Relaxed structures: CsLiSnBr4Cl2

In CsLiSnBr4Cl2, every Sn atom was replaced by Zr or Hf. Each began in the structure of CsLiSnBr4Cl2, and the atoms and the lattice relaxed within its symmetry.

CsLiSnBr4Cl2 (C2), relaxed in r2SCAN (our DFT code):
{"group": "C2", "cell": {"a": 6.747, "b": 11.886, "c": 8.083, "beta": 92.68}, "sites": [["Br", "4c", 0.1178, 0.5028, 0.3065], ["Br", "4c", 0.1549, 0.8132, 0.3059], ["Cl", "4c", 0.1805, 0.1766, 0.3371], ["Cs", "2a", 0, 0.0282, 0], ["Li", "2b", 0, 0.3228, 0.5], ["Sn", "2b", 0, 0.664, 0.5]]}

CsLiSnBr4Cl2 (C2), relaxed in AM05 (VASP):
{"group": "C2", "cell": {"a": 6.838, "b": 12.047, "c": 8.037, "beta": 92.44}, "sites": [["Br", "4c", 0.1138, 0.5047, 0.306], ["Br", "4c", 0.1585, 0.8104, 0.3062], ["Cl", "4c", 0.1866, 0.1788, 0.3342], ["Cs", "2a", 0, 0.0263, 0], ["Li", "2b", 0, 0.3215, 0.5], ["Sn", "2b", 0, 0.6644, 0.5]]}

CsLiZrBr4Cl2 (C2), relaxed in PBEsol (our DFT code):
{"group": "C2", "cell": {"a": 6.676, "b": 11.883, "c": 7.897, "beta": 92.69}, "sites": [["Br", "4c", 0.1158, 0.5008, 0.3031], ["Br", "4c", 0.1597, 0.8103, 0.298], ["Cl", "4c", 0.1813, 0.1811, 0.3326], ["Cs", "2a", 0, 0.0258, 0], ["Li", "2b", 0, 0.3259, 0.5], ["Zr", "2b", 0, 0.664, 0.5]]}

CsLiZrBr4Cl2 (C2), relaxed in AM05 (VASP):
{"group": "C2", "cell": {"a": 6.833, "b": 12.148, "c": 7.972, "beta": 92.47}, "sites": [["Br", "4c", 0.1109, 0.5038, 0.3045], ["Br", "4c", 0.1608, 0.8065, 0.2993], ["Cl", "4c", 0.1895, 0.1827, 0.333], ["Cs", "2a", 0, 0.0249, 0], ["Li", "2b", 0, 0.3248, 0.5], ["Zr", "2b", 0, 0.6644, 0.5]]}

CsLiZrBr4Cl2 (C2), relaxed in rev-vdW-DF2 (CP2K):
{"group": "C2", "cell": {"a": 6.735, "b": 12.007, "c": 7.887, "beta": 92.79}, "sites": [["Br", "4c", 0.1076, 0.4996, 0.297], ["Br", "4c", 0.1559, 0.8078, 0.2904], ["Cl", "4c", 0.1779, 0.1816, 0.3363], ["Cs", "2a", 0, 0.0308, 0], ["Li", "2b", 0, 0.3279, 0.5], ["Zr", "2b", 0, 0.6636, 0.5]]}

CsLiHfBr4Cl2 (C2), relaxed in PBEsol (our DFT code):
{"group": "C2", "cell": {"a": 6.654, "b": 11.844, "c": 7.911, "beta": 92.78}, "sites": [["Br", "4c", 0.117, 0.5018, 0.3045], ["Br", "4c", 0.1573, 0.8109, 0.3004], ["Cl", "4c", 0.1819, 0.1794, 0.3343], ["Cs", "2a", 0, 0.0257, 0], ["Hf", "2b", 0, 0.6639, 0.5], ["Li", "2b", 0, 0.3262, 0.5]]}

CsLiHfBr4Cl2 (C2), relaxed in AM05 (VASP):
{"group": "C2", "cell": {"a": 6.798, "b": 12.102, "c": 7.983, "beta": 92.63}, "sites": [["Br", "4c", 0.1126, 0.5051, 0.3063], ["Br", "4c", 0.1577, 0.8071, 0.3022], ["Cl", "4c", 0.1903, 0.1807, 0.3349], ["Cs", "2a", 0, 0.0245, 0], ["Hf", "2b", 0, 0.6643, 0.5], ["Li", "2b", 0, 0.3253, 0.5]]}

CsLiHfBr4Cl2 (C2), relaxed in rev-vdW-DF2 (CP2K):
{"group": "C2", "cell": {"a": 6.683, "b": 11.927, "c": 7.939, "beta": 93.03}, "sites": [["Br", "4c", 0.1109, 0.5011, 0.3006], ["Br", "4c", 0.1521, 0.8092, 0.2952], ["Cl", "4c", 0.1784, 0.1788, 0.3391], ["Cs", "2a", 0, 0.0305, 0], ["Hf", "2b", 0, 0.6635, 0.5], ["Li", "2b", 0, 0.3279, 0.5]]}
